Relaxed structures: TiCo2Al

In TiCo2Al, one Ti atom in 8 was replaced by Zr or Nb. All runs used one cell of 32 atoms, in which the atoms and the lattice relaxed.

TiCo2Al (P4/mmm), spin-polarized, relaxed in optPBE-vdW (VASP):
{"group": "P4/mmm", "cell": {"a": 4.113, "c": 2.939}, "sites": [["Al", "1a", 0, 0, 0], ["Co", "2e", 0, 0.5, 0.5], ["Ti", "1c", 0.5, 0.5, 0]]}

Zr substituting for Ti in TiCo2Al (P4/mmm), 1 in 8, spin-polarized, relaxed in r2SCAN (VASP):
{"group": "I4/mmm", "cell": {"a": 8.247, "c": 11.74}, "sites": [["Al", "8f", 0.25, 0.25, 0.25], ["Al", "8h", 0.2473, 0.2473, 0], ["Co", "16n", 0, 0.2497, 0.125], ["Co", "16n", 0, 0.255, 0.3723], ["Ti", "2a", 0, 0, 0], ["Ti", "4c", 0, 0.5, 0], ["Ti", "4d", 0, 0.5, 0.25], ["Ti", "4e", 0, 0, 0.2473], ["Zr", "2b", 0, 0, 0.5]]}

Zr substituting for Ti in TiCo2Al (P4/mmm), 1 in 8, spin-polarized, relaxed in PBEsol (VASP):
{"group": "I4/mmm", "cell": {"a": 8.157, "c": 11.661}, "sites": [["Al", "8f", 0.25, 0.25, 0.25], ["Al", "8h", 0.2473, 0.2473, 0], ["Co", "16n", 0, 0.2493, 0.125], ["Co", "16n", 0, 0.2557, 0.3722], ["Ti", "2a", 0, 0, 0], ["Ti", "4c", 0, 0.5, 0], ["Ti", "4d", 0, 0.5, 0.25], ["Ti", "4e", 0, 0, 0.2473], ["Zr", "2b", 0, 0, 0.5]]}

Zr substituting for Ti in TiCo2Al (P4/mmm), 1 in 8, spin-polarized, relaxed in N12 (VASP):
{"group": "I4/mmm", "cell": {"a": 8.158, "c": 11.616}, "sites": [["Al", "8f", 0.25, 0.25, 0.25], ["Al", "8h", 0.2476, 0.2476, 0], ["Co", "16n", 0, 0.2491, 0.1251], ["Co", "16n", 0, 0.2561, 0.3724], ["Ti", "2a", 0, 0, 0], ["Ti", "4c", 0, 0.5, 0], ["Ti", "4d", 0, 0.5, 0.25], ["Ti", "4e", 0, 0, 0.2471], ["Zr", "2b", 0, 0, 0.5]]}

Zr substituting for Ti in TiCo2Al (P4/mmm), 1 in 8, spin-polarized, relaxed in optPBE-vdW (VASP):
{"group": "I4/mmm", "cell": {"a": 8.264, "c": 11.847}, "sites": [["Al", "8f", 0.25, 0.25, 0.25], ["Al", "8h", 0.2473, 0.2473, 0], ["Co", "16n", 0, 0.2494, 0.1249], ["Co", "16n", 0, 0.2557, 0.372], ["Ti", "2a", 0, 0, 0], ["Ti", "4c", 0, 0.5, 0], ["Ti", "4d", 0, 0.5, 0.25], ["Ti", "4e", 0, 0, 0.2472], ["Zr", "2b", 0, 0, 0.5]]}

Nb substituting for Ti in TiCo2Al (P4/mmm), 1 in 8, spin-polarized, relaxed in r2SCAN (VASP):
{"group": "I4/mmm", "cell": {"a": 8.231, "c": 11.707}, "sites": [["Al", "8f", 0.25, 0.25, 0.25], ["Al", "8h", 0.2485, 0.2485, 0], ["Co", "16n", 0, 0.25, 0.1252], ["Co", "16n", 0, 0.251, 0.3745], ["Nb", "2b", 0, 0, 0.5], ["Ti", "2a", 0, 0, 0], ["Ti", "4c", 0, 0.5, 0], ["Ti", "4d", 0, 0.5, 0.25], ["Ti", "4e", 0, 0, 0.2483]]}

Nb substituting for Ti in TiCo2Al (P4/mmm), 1 in 8, spin-polarized, relaxed in PBEsol (VASP):
{"group": "I4/mmm", "cell": {"a": 8.148, "c": 11.6}, "sites": [["Al", "8f", 0.25, 0.25, 0.25], ["Al", "8h", 0.2484, 0.2484, 0], ["Co", "16n", 0, 0.25, 0.1252], ["Co", "16n", 0, 0.2513, 0.3744], ["Nb", "2b", 0, 0, 0.5], ["Ti", "2a", 0, 0, 0], ["Ti", "4c", 0, 0.5, 0], ["Ti", "4d", 0, 0.5, 0.25], ["Ti", "4e", 0, 0, 0.2482]]}

Nb substituting for Ti in TiCo2Al (P4/mmm), 1 in 8, spin-polarized, relaxed in optPBE-vdW (VASP):
{"group": "I4/mmm", "cell": {"a": 8.25, "c": 11.804}, "sites": [["Al", "8f", 0.25, 0.25, 0.25], ["Al", "8h", 0.2484, 0.2484, 0], ["Co", "16n", 0, 0.25, 0.1252], ["Co", "16n", 0, 0.2512, 0.3743], ["Nb", "2b", 0, 0, 0.5], ["Ti", "2a", 0, 0, 0], ["Ti", "4c", 0, 0.5, 0], ["Ti", "4d", 0, 0.5, 0.25], ["Ti", "4e", 0, 0, 0.2482]]}
